Computed properties of K2Pd3Te4 (Fmmm)

This crystal was modelled from Cs2Pt3Te4 (Fmmm) by replacing Cs by K, then replacing Pt by Pd.

How was it computed?
Our DFT code relaxed the cell in HSE06, with our DFT code's soft PAW datasets, plane waves to 420 eV, Gaussian smearing of 0.02 eV. A copy was also relaxed with r2SCAN (our DFT code) and r2SCAN+rVV10+SOC (our DFT code).

Computing times, on virtual CPUs of a shared AMD EPYC server
Method | k-points | One run
HSE06 (our DFT code) | 5×5×5 | 50 s on 6 CPUs
HSE06 (VASP) | 3×3×3 | not given
r2SCAN (our DFT code) | 5×5×5 | 84 s on 1 CPU
r2SCAN+rVV10+SOC (our DFT code) | 5×5×5 | 78 s on 2 CPUs
HLE17 (VASP) | 5×5×5 | not given
sX-LDA (VASP) | 3×3×3 | not given
One run is the wall time to compute the 9-atom cell from scratch, at fixed geometry with those k-points, plus any analysis of its bands, orbitals and charges, which differs between methods. Semilocal runs correct the energies, forces and stresses of HSE06 (VASP) for a coarse k-mesh, and a single run's time leaves them out.

Where are the atoms?
The crystal is orthorhombic (Fmmm). Its primitive cell in POSCAR format:
K2Pd3Te4
1.0
0 5.9445 7.015
3.3528 0 7.015
3.3528 5.9445 0
Te K Pd
4 2 3
Direct
0.2885 0.9599 0.0401
0.7115 0.0401 0.9599
0.9599 0.2885 0.7115
0.0401 0.7115 0.2885
0.359 0.359 0.641
0.641 0.641 0.359
0 0 0
0 0 0.5
0.5 0.5 0

What does the calculation predict?
Property | Method and value
Band gap (eV) | HSE06 gives 0.83, r2SCAN gives 0.35, r2SCAN+rVV10+SOC gives 0.22
Formation energy (eV/atom) | HSE06 gives −0.809, r2SCAN gives −0.708, r2SCAN+rVV10+SOC gives −0.667
Volume per atom (Å³) | HSE06 gives 31.07, r2SCAN gives 30.54, r2SCAN+rVV10+SOC gives 29.13
Harmonic-mean electron mass (m_e) | r2SCAN gives 0.426
Harmonic-mean hole mass (m_e) | r2SCAN gives 0.62

In HSE06 the gap is indirect. HLE17 in the program VASP disagrees on the harmonic-mean electron mass, giving 0.550 m_e. LDA in the program GPAW disagrees on the volume per atom, giving 26.90 Å³.

What is known of its stability?
At 0 K, PBEsol in our DFT code finds no imaginary vibration at the zone centre.